Crystal record: GdNi2Si3 (I4/mmm)

The starting structure is that of ScNi2Si3 (I4/mmm), with Sc replaced by Gd.

Method
VASP relaxed the atoms and the lattice in PBE+U, with PBE PAW potentials (Si, Ni_pv, Gd), a 520 eV cutoff, Gaussian smearing of 0.1 eV, U = 6 eV on Gd f and 7×7×7 k-points along the computed cell's own vectors. The spins are collinear and spin–orbit coupling is left out, so no moment has an orbital part. An atom's moment is the part within a sphere round it, so the atoms' moments needn't add up to the cell's. In a test, a search of spin orders like the one below ended with antiparallel spins for three in four known antiferromagnets, and with parallel ones for seven in eight ferromagnets.

Computing times, on virtual CPUs of a shared server
Method | k-points | Work | Runs | Total CPU time
PBE+U (VASP) | 7×7×7 | 1 cell of 12 atoms, relaxed | 8 | 19 h
A total includes any relaxation, mostly from another method's geometry, and further runs for band edges, spin states, other properties or references, whose cells and meshes can differ.

The PBE+U formation energy is against the pure elements, each relaxed by the same method, and has no fitted corrections. In a test on known compounds, such values lay typically 0.05 eV per atom from measured enthalpies, and over 0.18 in one case of ten. It doesn't show whether the crystal is stable against other compounds.

Structure
The crystal is tetragonal, I4/mmm (No. 139), with a = 3.947 Å, c = 23.807 Å. These and the sites are of the conventional cell, and the computed one has 12 atoms.

Element | Site | Position | Spin moment in PBE+U (μB)
Si | 8g | 0, 1/2, 0.0497 | −0.01
Si | 4e | 0, 0, 0.3029 | −0.01
Ni | 4d | 0, 1/2, 1/4 | 0.04
Ni | 4e | 0, 0, 0.4023 | −0.01
Gd | 4e | 0, 0, 0.1504 | 6.90

Results
Net spin moment of the 12-atom cell: PBE+U gives 14.41 μB
Formation energy: PBE+U gives −0.673 eV/atom
Volume: PBE+U gives 15.46 Å³ per atom

In PBE+U the state given has parallel spins, and no gap or one of under 0.1 eV. Its spins started with sizes of 1.5 μB on Ni and 7 μB on Gd. The crystal was first relaxed from a start with the spin of Gd opposed to those of the 3d metals, and two other patterns of signs were then tried at that geometry. The first state is the one given. The nearest other had antiparallel spins that cancel, and lay 5 meV per atom of Gd above it. So small a difference leaves the true order open. The relaxation kept the symmetry of the atoms and their starting spins. Any distortions of under 0.02 Å were then averaged out.